Relaxed structures: Sc2InAlN4

In Sc2InAlN4, every In atom was replaced by Ga or Y. Each began in the structure of Sc2InAlN4, and the atoms and the lattice relaxed within its symmetry.

Sc2InAlN4 (Cm), relaxed in PBE (VASP):
{"group": "Cm", "cell": {"a": 10.503, "b": 3.163, "c": 5.46, "beta": 99.49}, "sites": [["Al", "2a", 0.2496, 0, 0.7464], ["In", "2a", 0.5, 0.5, 0.0003], ["N", "2a", 0.1282, 0, 0.3944], ["N", "2a", 0.1391, 0.5, 0.8599], ["N", "2a", 0.3664, 0.5, 0.626], ["N", "2a", 0.3667, 0, 0.1166], ["Sc", "2a", 0.0005, 0.5, 0.5083], ["Sc", "2a", 0.2494, 0.5, 0.248]]}

Sc2YAlN4 (Cm), relaxed in PBE (VASP):
{"group": "Cm", "cell": {"a": 10.546, "b": 3.175, "c": 5.672, "beta": 98.3}, "sites": [["Al", "2a", 0.2612, 0.5, 0.2814], ["N", "2a", 0.1225, 0.5, 0.8447], ["N", "2a", 0.1357, 0, 0.3726], ["N", "2a", 0.3597, 0, 0.1424], ["N", "2a", 0.3716, 0.5, 0.6081], ["Sc", "2a", 0.0028, 0.5, 0.5015], ["Sc", "2a", 0.2468, 0, 0.7435], ["Y", "2a", 0.4996, 0.5, 0.0058]]}

Sc2YAlN4 (Cm), held on the lattice of Sc2InAlN4, relaxed in PBE (VASP):
{"group": "Cm", "cell": {"a": 10.503, "b": 3.163, "c": 5.46, "beta": 99.49}, "sites": [["Al", "2a", 0.2446, 0, 0.7383], ["N", "2a", 0.1283, 0, 0.394], ["N", "2a", 0.1398, 0.5, 0.8601], ["N", "2a", 0.3661, 0.5, 0.6236], ["N", "2a", 0.3706, 0, 0.134], ["Sc", "2a", 0.2513, 0.5, 0.2557], ["Sc", "2a", 0.4977, 0, 0.4989], ["Y", "2a", 0.0017, 0, 0.9955]]}
